Relaxed structures: W3MoS2Te6

Hydrostatic pressure was applied to W3MoS2Te6. The atoms and the lattice relaxed at each pressure.

W3MoS2Te6 (Pm), at 1 GPa, relaxed in PBE+D3(BJ) (VASP):
{"group": "Pm", "cell": {"a": 6.236, "b": 3.356, "c": 12.934, "beta": 92.12}, "sites": [["Mo", "1b", 0.996, 0.5, 0.4999], ["S", "1b", 0.0943, 0.5, 0.8457], ["S", "1b", 0.7476, 0.5, 0.6384], ["Te", "1a", 0.2559, 0, 0.6257], ["Te", "1a", 0.2765, 0, 0.1405], ["Te", "1a", 0.6053, 0, 0.859], ["Te", "1a", 0.8788, 0, 0.3451], ["Te", "1b", 0.377, 0.5, 0.3939], ["Te", "1b", 0.7601, 0.5, 0.0918], ["W", "1a", 0.0056, 0, 0.9694], ["W", "1a", 0.6401, 0, 0.5159], ["W", "1b", 0.3627, 0.5, 0.9843]]}

W3MoS2Te6 (Pm), at 2 GPa, relaxed in PBE+D3(BJ) (VASP):
{"group": "Pm", "cell": {"a": 6.221, "b": 3.352, "c": 12.756, "beta": 92.07}, "sites": [["Mo", "1b", 0.9967, 0.5, 0.4997], ["S", "1b", 0.0942, 0.5, 0.844], ["S", "1b", 0.748, 0.5, 0.6401], ["Te", "1a", 0.256, 0, 0.6268], ["Te", "1a", 0.276, 0, 0.1426], ["Te", "1a", 0.6048, 0, 0.8579], ["Te", "1a", 0.8789, 0, 0.343], ["Te", "1b", 0.378, 0.5, 0.3928], ["Te", "1b", 0.7595, 0.5, 0.093], ["W", "1a", 0.0049, 0, 0.9693], ["W", "1a", 0.6404, 0, 0.516], ["W", "1b", 0.3624, 0.5, 0.9843]]}

W3MoS2Te6 (Pm), at 4 GPa, relaxed in PBE+D3(BJ) (VASP):
{"group": "Pm", "cell": {"a": 6.194, "b": 3.337, "c": 12.5, "beta": 92.0}, "sites": [["Mo", "1b", 0.9983, 0.5, 0.4993], ["S", "1b", 0.0937, 0.5, 0.8415], ["S", "1b", 0.7494, 0.5, 0.6425], ["Te", "1a", 0.2567, 0, 0.6283], ["Te", "1a", 0.275, 0, 0.1458], ["Te", "1a", 0.604, 0, 0.8565], ["Te", "1a", 0.8792, 0, 0.3396], ["Te", "1b", 0.3798, 0.5, 0.391], ["Te", "1b", 0.7578, 0.5, 0.0949], ["W", "1a", 0.0033, 0, 0.9694], ["W", "1a", 0.6413, 0, 0.5161], ["W", "1b", 0.3614, 0.5, 0.9845]]}
